Relaxed structures: Zr5Te6

In Zr5Te6, one Te atom in 18 (site 1 of 3) was replaced by Cl or I. All runs used one cell of 33 atoms, in which the atoms and the lattice relaxed.

Zr5Te6 (P-3m1), relaxed in HSEsol:
{"group": "P-3m1", "cell": {"a": 11.603, "c": 7.049}, "sites": [["Te", "6i", 0.1064, 0.2129, 0.2906], ["Te", "6i", 0.1176, 0.5588, 0.2076], ["Te", "6i", 0.2245, 0.4491, 0.7557], ["Zr", "1a", 0, 0, 0], ["Zr", "2d", "1/3", "2/3", 0.4891], ["Zr", "6g", 0, 0.2973, 0], ["Zr", "6h", 0, 0.3629, 0.5]]}

Cl substituting for Te (site 1 of 3) in Zr5Te6 (P-3m1), 1 in 18, relaxed in r2SCAN:
33
Lattice="0.0105 -0.006 7.156 11.7645 -0.0069 0.0171 5.8763 10.178 0" pbc="T T T"
Zr 8.258 -0.004 0.03
Zr 10.009 3.028 0.03
Zr 7.614 7.225 0.024
Zr 5.941 10.141 0
Zr 9.302 10.15 0.024
Te 9.844 5.716 1.515
Te 13.67 5.678 1.493
Te 11.724 8.973 1.515
Te 3.942 2.275 1.775
Te 7.824 2.268 1.804
Te 5.878 5.627 1.775
Cl 7.812 9.06 1.869
Te 11.775 2.146 2.079
Te 15.781 9.086 2.079
Zr 11.789 6.764 3.523
Zr 4.328 0.05 3.616
Zr 9.65 3.714 3.605
Zr 13.878 3.713 3.597
Zr 7.997 6.405 3.616
Zr 15.475 6.481 3.597
Zr 13.361 10.142 3.605
Zr 5.886 3.387 3.678
Te 1.898 1.064 5.045
Te 5.904 8.003 5.045
Te 9.888 1.077 5.13
Te 9.802 7.911 5.334
Te 11.77 4.561 5.441
Te 13.688 7.882 5.441
Te 5.886 1.194 5.7
Te 3.973 4.491 5.654
Te 7.785 4.483 5.7
Zr 1.776 2.987 7.138
Zr 4.177 7.147 7.138

Cl substituting for Te (site 1 of 3) in Zr5Te6 (P-3m1), 1 in 18, relaxed in PBEsol:
33
Lattice="0.0009 -0.0005 7.0595 11.5574 -0.0015 0.0015 5.7774 10.0067 0" pbc="T T T"
Zr 8.113 0 0.012
Zr 9.833 2.981 0.012
Zr 7.494 7.094 0.034
Zr 5.82 9.982 0.013
Zr 9.159 9.976 0.034
Te 13.426 5.591 1.448
Te 9.685 5.615 1.453
Te 11.534 8.818 1.453
Te 3.892 2.241 1.732
Te 7.658 2.25 1.737
Te 5.782 5.516 1.732
Cl 7.669 8.915 1.849
Te 11.562 2.102 2.068
Te 15.515 8.949 2.068
Zr 4.198 -0.001 3.543
Zr 9.477 3.648 3.54
Zr 13.64 3.638 3.539
Zr 7.878 6.372 3.543
Zr 15.224 6.381 3.539
Zr 11.554 6.671 3.45
Zr 13.134 9.982 3.54
Zr 5.772 3.339 3.631
Te 1.842 1.036 4.972
Te 9.718 1.06 5.016
Te 5.802 7.893 4.972
Te 9.661 7.765 5.321
Te 11.559 4.512 5.365
Te 13.427 7.747 5.365
Te 5.753 1.171 5.614
Te 3.909 4.414 5.61
Te 7.64 4.439 5.614
Zr 1.729 2.95 7.049
Zr 4.087 7.035 7.049

Cl substituting for Te (site 1 of 3) in Zr5Te6 (P-3m1), 1 in 18, relaxed in HSE06:
33
Lattice="0.0111 -0.0064 7.1146 11.6671 -0.0069 0.0181 5.8275 10.0936 0" pbc="T T T"
Zr 8.203 -0.003 0.031
Zr 9.931 2.991 0.031
Zr 7.548 7.17 0.025
Zr 5.892 10.056 0.004
Zr 9.22 10.065 0.025
Te 13.556 5.631 1.474
Te 9.765 5.67 1.497
Te 11.627 8.896 1.497
Te 3.918 2.265 1.753
Te 7.758 2.25 1.792
Te 5.825 5.568 1.753
Cl 7.731 8.995 1.85
Te 11.677 2.122 2.081
Te 15.656 9.014 2.081
Zr 11.701 6.702 3.504
Zr 4.294 0.059 3.593
Zr 9.578 3.688 3.587
Zr 13.762 3.684 3.579
Zr 7.923 6.345 3.593
Zr 15.346 6.427 3.579
Zr 13.25 10.049 3.587
Zr 5.833 3.361 3.658
Te 1.874 1.051 5.008
Te 5.854 7.945 5.008
Te 9.812 1.064 5.088
Te 9.723 7.845 5.3
Te 11.674 4.532 5.425
Te 13.568 7.811 5.425
Te 3.941 4.454 5.634
Te 5.841 1.186 5.678
Te 7.721 4.442 5.678
Zr 1.757 2.955 7.097
Zr 4.147 7.094 7.097

I substituting for Te (site 1 of 3) in Zr5Te6 (P-3m1), 1 in 18, relaxed in r2SCAN:
33
Lattice="0.0127 -0.0073 7.1817 11.8054 -0.009 0.0206 5.8949 10.2103 0" pbc="T T T"
Zr 8.295 -0.003 0.016
Zr 10.045 3.028 0.016
Te 9.883 5.715 1.528
Te 13.716 5.695 1.512
Te 11.783 9.004 1.528
Te 3.967 2.293 1.765
Te 7.853 2.273 1.799
Te 5.893 5.628 1.765
Te 11.805 2.184 2.077
I 7.779 9.122 2.106
Te 15.801 9.105 2.077
Zr 11.839 6.779 3.532
Zr 4.363 0.071 3.625
Zr 9.668 3.715 3.613
Zr 13.941 3.715 3.606
Zr 8.015 6.396 3.625
Zr 15.543 6.49 3.606
Zr 13.406 10.19 3.613
Zr 5.913 3.393 3.679
Te 1.918 1.104 5.104
Te 9.917 1.081 5.127
Te 5.898 7.997 5.104
Te 11.813 4.564 5.441
Te 9.858 7.922 5.358
Te 13.744 7.908 5.441
Te 5.931 1.206 5.718
Te 3.989 4.504 5.662
Te 7.816 4.471 5.718
Zr 11.815 -0.015 7.174
Zr 1.778 3.028 7.179
Zr 4.162 7.156 7.179
Zr 7.674 7.168 7.164
Zr 9.42 10.191 7.164

I substituting for Te (site 1 of 3) in Zr5Te6 (P-3m1), 1 in 18, relaxed in PBEsol:
33
Lattice="0.0085 -0.0049 7.0893 11.5996 -0.0084 0.0136 5.7925 10.033 0" pbc="T T T"
Zr 8.145 -0.004 0.01
Zr 1.73 2.984 0
Zr 9.869 2.981 0.01
Zr 4.074 7.042 0
Te 9.718 5.615 1.479
Te 13.473 5.599 1.472
Te 11.581 8.843 1.479
Te 7.694 2.247 1.748
Te 3.917 2.26 1.721
Te 5.793 5.511 1.721
Te 11.595 2.13 2.071
I 7.63 8.972 2.085
Te 15.538 8.959 2.071
Zr 11.614 6.672 3.469
Zr 4.252 0.048 3.57
Zr 5.8 3.34 3.637
Zr 9.505 3.64 3.56
Zr 13.699 3.632 3.555
Zr 7.877 6.326 3.57
Zr 15.289 6.386 3.555
Zr 13.185 10.014 3.56
Te 1.866 1.072 5.023
Te 9.754 1.057 5.032
Te 5.797 7.881 5.023
Te 9.705 7.774 5.325
Te 11.607 4.508 5.382
Te 13.484 7.76 5.382
Te 5.817 1.188 5.649
Te 3.923 4.424 5.617
Te 7.672 4.401 5.649
Zr 11.6 -0.009 7.081
Zr 7.542 7.037 7.077
Zr 9.262 10.016 7.077

I substituting for Te (site 1 of 3) in Zr5Te6 (P-3m1), 1 in 18, relaxed in HSEsol:
33
Lattice="0.0095 -0.0055 7.0765 11.5943 -0.0084 0.0153 5.7899 10.0284 0" pbc="T T T"
Zr 8.154 0 0.012
Zr 9.867 2.967 0.012
Te 9.712 5.616 1.482
Te 13.468 5.596 1.467
Te 11.572 8.838 1.482
Te 3.907 2.259 1.722
Te 5.787 5.515 1.722
Te 7.701 2.24 1.759
Te 11.593 2.134 2.064
I 7.629 8.967 2.086
Te 15.528 8.95 2.064
Zr 13.694 3.645 3.549
Zr 15.27 6.375 3.549
Zr 11.626 6.659 3.474
Zr 4.268 0.062 3.562
Zr 5.795 3.34 3.626
Zr 9.5 3.652 3.556
Zr 7.871 6.301 3.562
Zr 13.167 10.003 3.556
Te 1.87 1.077 5.012
Te 9.746 1.059 5.027
Te 5.793 7.87 5.012
Te 9.693 7.775 5.296
Te 11.602 4.498 5.375
Te 13.485 7.76 5.375
Te 5.818 1.187 5.641
Te 3.919 4.423 5.604
Te 7.671 4.396 5.641
Zr 11.602 -0.013 7.07
Zr 1.738 2.967 7.075
Zr 4.09 7.04 7.075
Zr 7.532 7.048 7.063
Zr 9.242 10.01 7.063

I substituting for Te (site 1 of 3) in Zr5Te6 (P-3m1), 1 in 18, relaxed in HSE06:
33
Lattice="0.0114 -0.0066 7.1409 11.6979 -0.0047 0.0185 5.8449 10.1237 0" pbc="T T T"
Zr 8.231 -0.003 0.013
Zr 9.963 2.997 0.013
Te 9.797 5.67 1.508
Te 13.591 5.652 1.494
Te 11.678 8.928 1.508
Te 3.939 2.281 1.744
Te 5.839 5.572 1.744
Te 7.779 2.258 1.78
Te 11.7 2.162 2.077
I 7.706 9.049 2.105
Te 15.668 9.034 2.077
Zr 11.739 6.721 3.512
Zr 4.318 0.074 3.599
Zr 9.583 3.688 3.591
Zr 13.814 3.686 3.583
Zr 7.939 6.347 3.599
Zr 15.404 6.441 3.583
Zr 13.287 10.105 3.591
Zr 5.858 3.367 3.657
Te 1.89 1.092 5.065
Te 9.833 1.072 5.085
Te 5.844 7.94 5.065
Te 9.774 7.855 5.332
Te 11.707 4.537 5.419
Te 13.615 7.84 5.419
Te 3.954 4.466 5.64
Te 5.875 1.199 5.692
Te 7.745 4.436 5.692
Zr 0.011 -0.006 7.118
Zr 1.759 2.997 7.139
Zr 4.129 7.102 7.139
Zr 7.598 7.119 7.126
Zr 9.324 10.107 7.126
